Relaxed structures: Pb2SSe

The crystal structure of Pb2SSe was changed from C2/m to P4/mmm or R-3m. The composition was held, and the atoms and the lattice relaxed within each structure's symmetry.

Pb2SSe (C2/m), relaxed in PBE (GPAW):
{"group": "C2/m", "cell": {"a": 28.306, "b": 4.316, "c": 7.476, "beta": 95.05}, "sites": [["Pb", "4i", 0.0601, 0, 0.1832], ["Pb", "4i", 0.0603, 0.5, 0.6898], ["Pb", "4i", 0.1838, 0.5, 0.0533], ["Pb", "4i", 0.1866, 0, 0.5698], ["S", "2b", 0, 0.5, 0], ["S", "2c", 0, 0, 0.5], ["S", "4i", 0.1223, 0, 0.8735], ["Se", "4i", 0.1233, 0.5, 0.3751], ["Se", "4i", 0.248, 0, 0.2481]]}
